Relaxed structures: Sb2O3

In Sb2O3 at 12 GPa, every Sb atom was replaced by Sc, As or In. Each began in the structure of Sb2O3, and the atoms and the lattice relaxed at 12 GPa within its symmetry.

Sb2O3 (P63mc), at 12 GPa, relaxed in r2SCAN (VASP):
{"group": "P6_3mc", "cell": {"a": 7.238, "c": 5.549}, "sites": [["O", "6c", 0.0702, 0.5351, 0.807], ["O", "6c", 0.1224, 0.2448, 0.1038], ["Sb", "2b", "1/3", "2/3", 0.0045], ["Sb", "6c", 0.1786, 0.3572, 0.4742]]}

Sb2O3 (P63mc), at 12 GPa, relaxed in SCAN (VASP):
{"group": "P6_3mc", "cell": {"a": 7.228, "c": 5.54}, "sites": [["O", "6c", 0.0703, 0.5352, 0.8071], ["O", "6c", 0.1224, 0.2447, 0.1037], ["Sb", "2b", "1/3", "2/3", 0.0056], ["Sb", "6c", 0.1787, 0.3574, 0.4739]]}

Sc2O3 (P63mc), at 12 GPa, relaxed in r2SCAN (VASP):
{"group": "P6_3mc", "cell": {"a": 6.984, "c": 5.124}, "sites": [["O", "6c", 0.0779, 0.5389, 0.7449], ["O", "6c", 0.1386, 0.2772, 0.1251], ["Sc", "2b", "1/3", "2/3", 0.9919], ["Sc", "6c", 0.1716, 0.3432, 0.5192]]}

Sc2O3 (P63mc), at 12 GPa, relaxed in PBEsol (VASP):
{"group": "P6_3mc", "cell": {"a": 6.909, "c": 5.11}, "sites": [["O", "6c", 0.0749, 0.5375, 0.7483], ["O", "6c", 0.1379, 0.2758, 0.1238], ["Sc", "2b", "1/3", "2/3", 0.9941], ["Sc", "6c", 0.1723, 0.3446, 0.5164]]}

Sc2O3 (P63mc), at 12 GPa, relaxed in SCAN (VASP):
{"group": "P6_3mc", "cell": {"a": 6.989, "c": 5.106}, "sites": [["O", "6c", 0.0787, 0.5394, 0.7438], ["O", "6c", 0.139, 0.278, 0.1252], ["Sc", "2b", "1/3", "2/3", 0.9923], ["Sc", "6c", 0.1715, 0.3431, 0.5202]]}

As2O3 (P63mc), at 12 GPa, relaxed in r2SCAN (VASP):
{"group": "P6_3mc", "cell": {"a": 6.877, "c": 5.131}, "sites": [["As", "2b", "1/3", "2/3", 0.9939], ["As", "6c", 0.1753, 0.3505, 0.4587], ["O", "6c", 0.0743, 0.5372, 0.819], ["O", "6c", 0.1206, 0.2412, 0.1109]]}

As2O3 (P63mc), at 12 GPa, relaxed in PBEsol (VASP):
{"group": "P6_3mc", "cell": {"a": 6.808, "c": 5.145}, "sites": [["As", "2b", "1/3", "2/3", 0.9982], ["As", "6c", 0.1771, 0.3542, 0.4677], ["O", "6c", 0.0725, 0.5362, 0.8114], ["O", "6c", 0.1227, 0.2453, 0.1081]]}

As2O3 (P63mc), at 12 GPa, relaxed in SCAN (VASP):
{"group": "P6_3mc", "cell": {"a": 6.865, "c": 5.132}, "sites": [["As", "2b", "1/3", "2/3", 0.9945], ["As", "6c", 0.1751, 0.3502, 0.4631], ["O", "6c", 0.0748, 0.5374, 0.8156], ["O", "6c", 0.121, 0.2419, 0.1097]]}

In2O3 (P63mc), at 12 GPa, relaxed in r2SCAN (VASP):
{"group": "P6_3mc", "cell": {"a": 7.285, "c": 5.171}, "sites": [["In", "2b", "1/3", "2/3", 0.0058], ["In", "6c", 0.1739, 0.3477, 0.5261], ["O", "6c", 0.0815, 0.5407, 0.7328], ["O", "6c", 0.1466, 0.2932, 0.1258]]}

In2O3 (P63mc), at 12 GPa, relaxed in PBEsol (VASP):
{"group": "P6_3mc", "cell": {"a": 7.253, "c": 5.167}, "sites": [["In", "2b", "1/3", "2/3", 0.0087], ["In", "6c", 0.1745, 0.349, 0.5242], ["O", "6c", 0.08, 0.54, 0.7349], ["O", "6c", 0.1469, 0.2939, 0.1245]]}

In2O3 (P63mc), at 12 GPa, relaxed in SCAN (VASP):
{"group": "P6_3mc", "cell": {"a": 7.273, "c": 5.159}, "sites": [["In", "2b", "1/3", "2/3", 0.0059], ["In", "6c", 0.1736, 0.3472, 0.5267], ["O", "6c", 0.0817, 0.5409, 0.732], ["O", "6c", 0.1467, 0.2934, 0.1259]]}
